Relaxed structures: MnFe6Co

The Mn and Co atoms of MnFe6Co were arranged in different patterns on the sites that they share. All patterns used one cell of 16 atoms with 4 of these sites, and the atoms and the lattice relaxed.

MnFe6Co (P4/mmm), P4/mmm order with 0% unlike pairs, spin-polarized, relaxed in PBE:
{"group": "P4/mmm", "cell": {"a": 5.672, "c": 2.827}, "sites": [["Co", "1a", 0, 0, 0], ["Fe", "2f", 0, 0.5, 0], ["Fe", "4k", 0.2512, 0.2512, 0.5], ["Mn", "1c", 0.5, 0.5, 0]]}

MnFe6Co (P4/mmm), P4/mmm order with 0% unlike pairs, spin-polarized, relaxed in r2SCAN+rVV10 (doubtful):
{"group": "P4/mmm", "cell": {"a": 5.753, "c": 2.858}, "sites": [["Co", "1a", 0, 0, 0], ["Fe", "2f", 0, 0.5, 0], ["Fe", "4k", 0.2408, 0.2408, 0.5], ["Mn", "1c", 0.5, 0.5, 0]]}

MnFe6Co (P4/mmm), P4/mmm order with 100% unlike pairs, spin-polarized, relaxed in PBE:
{"group": "P4/mmm", "cell": {"a": 4.001, "c": 5.678}, "sites": [["Co", "1b", 0, 0, 0.5], ["Fe", "1c", 0.5, 0.5, 0], ["Fe", "1d", 0.5, 0.5, 0.5], ["Fe", "4i", 0, 0.5, 0.2485], ["Mn", "1a", 0, 0, 0]]}

MnFe6Co (P4/mmm), P4/mmm order with 100% unlike pairs, spin-polarized, relaxed in r2SCAN+rVV10 (doubtful):
{"group": "P4/mmm", "cell": {"a": 4.028, "c": 5.826}, "sites": [["Co", "1b", 0, 0, 0.5], ["Fe", "1c", 0.5, 0.5, 0], ["Fe", "1d", 0.5, 0.5, 0.5], ["Fe", "4i", 0, 0.5, 0.2622], ["Mn", "1a", 0, 0, 0]]}

MnFe6Co (I4/mmm), spin-polarized, relaxed in PBE:
{"group": "I4/mmm", "cell": {"a": 5.664, "c": 5.681}, "sites": [["Co", "2a", 0, 0, 0], ["Fe", "4c", 0, 0.5, 0], ["Fe", "8f", 0.25, 0.25, 0.25], ["Mn", "2b", 0, 0, 0.5]]}

MnFe6Co (I4/mmm), spin-polarized, relaxed in r2SCAN+rVV10 (doubtful):
{"group": "I4/mmm", "cell": {"a": 5.734, "c": 5.744}, "sites": [["Co", "2a", 0, 0, 0], ["Fe", "4c", 0, 0.5, 0], ["Fe", "8f", 0.25, 0.25, 0.25], ["Mn", "2b", 0, 0, 0.5]]}
